Relaxed structures: NiAuBi3

In NiAuBi3, a fraction x of the Au atoms was replaced by Pt. Every composition used one cell of 10 atoms with 2 of these sites, and the atoms and the lattice relaxed.

NiAuBi3 (P21/m), relaxed in PBEsol (our DFT code):
{"group": "P2_1/m", "cell": {"a": 7.707, "b": 4.026, "c": 7.828, "beta": 98.4}, "sites": [["Au", "2e", 0.3931, 0.75, 0.7178], ["Bi", "2e", 0.0144, 0.75, 0.7123], ["Bi", "2e", 0.2851, 0.25, 0.979], ["Bi", "2e", 0.3494, 0.75, 0.3409], ["Ni", "2e", 0.0732, 0.75, 0.082]]}

NiAuBi3 (P21/m), relaxed in SG4 (VASP):
{"group": "P2_1/m", "cell": {"a": 7.707, "b": 4.004, "c": 7.803, "beta": 98.57}, "sites": [["Au", "2e", 0.3916, 0.75, 0.7187], ["Bi", "2e", 0.013, 0.75, 0.7095], ["Bi", "2e", 0.2864, 0.25, 0.9793], ["Bi", "2e", 0.3501, 0.75, 0.342], ["Ni", "2e", 0.0735, 0.75, 0.082]]}

NiAuBi3 (P21/m), relaxed in HSE06 (our DFT code):
{"group": "P2_1/m", "cell": {"a": 7.762, "b": 4.033, "c": 7.997, "beta": 98.72}, "sites": [["Au", "2e", 0.3896, 0.75, 0.7113], ["Bi", "2e", 0.0149, 0.75, 0.7195], ["Bi", "2e", 0.2788, 0.25, 0.9815], ["Bi", "2e", 0.3498, 0.75, 0.3367], ["Ni", "2e", 0.0756, 0.75, 0.0843]]}

NiAuBi3 (P21/m), relaxed in LDA (SIESTA):
{"group": "P2_1/m", "cell": {"a": 7.717, "b": 3.992, "c": 7.773, "beta": 98.94}, "sites": [["Au", "2e", 0.389, 0.75, 0.7195], ["Bi", "2e", 0.009, 0.75, 0.7057], ["Bi", "2e", 0.2859, 0.25, 0.9782], ["Bi", "2e", 0.35, 0.75, 0.342], ["Ni", "2e", 0.0721, 0.75, 0.0814]]}

Ni2PtAuBi6 (Pm), relaxed in PBEsol (our DFT code):
{"group": "Pm", "cell": {"a": 7.608, "b": 4.035, "c": 7.683, "beta": 97.74}, "sites": [["Au", "1a", 0.6016, 0, 0.2798], ["Bi", "1a", 0.2946, 0, 0.9668], ["Bi", "1a", 0.6394, 0, 0.6589], ["Bi", "1a", 0.9877, 0, 0.2886], ["Bi", "1b", 0.0234, 0.5, 0.7071], ["Bi", "1b", 0.3439, 0.5, 0.3568], ["Bi", "1b", 0.7077, 0.5, 0.0176], ["Ni", "1a", 0.9279, 0, 0.9164], ["Ni", "1b", 0.0728, 0.5, 0.0808], ["Pt", "1b", 0.4011, 0.5, 0.7271]]}

Ni2PtAuBi6 (Pm), relaxed in SG4 (VASP):
{"group": "Pm", "cell": {"a": 7.608, "b": 4.011, "c": 7.671, "beta": 97.81}, "sites": [["Au", "1a", 0.6031, 0, 0.2799], ["Bi", "1a", 0.2955, 0, 0.968], ["Bi", "1a", 0.6392, 0, 0.6584], ["Bi", "1a", 0.9881, 0, 0.2906], ["Bi", "1b", 0.0225, 0.5, 0.7044], ["Bi", "1b", 0.3441, 0.5, 0.3574], ["Bi", "1b", 0.7069, 0.5, 0.0174], ["Ni", "1a", 0.9275, 0, 0.9161], ["Ni", "1b", 0.0736, 0.5, 0.0803], ["Pt", "1b", 0.3995, 0.5, 0.7274]]}

Ni2PtAuBi6 (Pm), relaxed in HSE06 (our DFT code):
{"group": "Pm", "cell": {"a": 7.637, "b": 4.056, "c": 7.766, "beta": 98.12}, "sites": [["Au", "1a", 0.6035, 0, 0.2828], ["Bi", "1a", 0.2911, 0, 0.9647], ["Bi", "1a", 0.6368, 0, 0.6614], ["Bi", "1a", 0.9899, 0, 0.2836], ["Bi", "1b", 0.0242, 0.5, 0.7113], ["Bi", "1b", 0.3424, 0.5, 0.3577], ["Bi", "1b", 0.7111, 0.5, 0.0147], ["Ni", "1a", 0.9255, 0, 0.9142], ["Ni", "1b", 0.0747, 0.5, 0.0832], ["Pt", "1b", 0.4007, 0.5, 0.7264]]}

Ni2PtAuBi6 (Pm), relaxed in LDA (SIESTA):
{"group": "Pm", "cell": {"a": 7.612, "b": 3.996, "c": 7.659, "beta": 98.0}, "sites": [["Au", "1a", 0.6047, 0, 0.2793], ["Bi", "1a", 0.2954, 0, 0.9678], ["Bi", "1a", 0.6396, 0, 0.6587], ["Bi", "1a", 0.991, 0, 0.2931], ["Bi", "1b", 0.0199, 0.5, 0.7023], ["Bi", "1b", 0.3433, 0.5, 0.3573], ["Bi", "1b", 0.7074, 0.5, 0.0183], ["Ni", "1a", 0.9283, 0, 0.9172], ["Ni", "1b", 0.0726, 0.5, 0.0787], ["Pt", "1b", 0.3979, 0.5, 0.7275]]}

NiPtBi3 (P21/m), relaxed in PBEsol (our DFT code):
{"group": "P2_1/m", "cell": {"a": 7.526, "b": 4.04, "c": 7.548, "beta": 95.84}, "sites": [["Bi", "2e", 0.0276, 0.75, 0.707], ["Bi", "2e", 0.2998, 0.25, 0.9727], ["Bi", "2e", 0.3546, 0.75, 0.3553], ["Ni", "2e", 0.0699, 0.75, 0.0844], ["Pt", "2e", 0.408, 0.75, 0.7272]]}

NiPtBi3 (P21/m), relaxed in SG4 (VASP):
{"group": "P2_1/m", "cell": {"a": 7.529, "b": 4.009, "c": 7.541, "beta": 95.99}, "sites": [["Bi", "2e", 0.0268, 0.75, 0.7041], ["Bi", "2e", 0.3001, 0.25, 0.9736], ["Bi", "2e", 0.3546, 0.75, 0.3554], ["Ni", "2e", 0.0708, 0.75, 0.0844], ["Pt", "2e", 0.4062, 0.75, 0.7271]]}

NiPtBi3 (P21/m), relaxed in HSE06 (our DFT code):
{"group": "P2_1/m", "cell": {"a": 7.54, "b": 4.065, "c": 7.575, "beta": 94.71}, "sites": [["Bi", "2e", 0.0289, 0.75, 0.71], ["Bi", "2e", 0.2972, 0.25, 0.9733], ["Bi", "2e", 0.3572, 0.75, 0.3572], ["Ni", "2e", 0.0707, 0.75, 0.0871], ["Pt", "2e", 0.407, 0.75, 0.7274]]}

NiPtBi3 (P21/m), relaxed in LDA (SIESTA):
{"group": "P2_1/m", "cell": {"a": 7.545, "b": 3.972, "c": 7.561, "beta": 96.38}, "sites": [["Bi", "2e", 0.0254, 0.75, 0.7029], ["Bi", "2e", 0.2999, 0.25, 0.9738], ["Bi", "2e", 0.3534, 0.75, 0.3552], ["Ni", "2e", 0.0701, 0.75, 0.0832], ["Pt", "2e", 0.4051, 0.75, 0.7269]]}
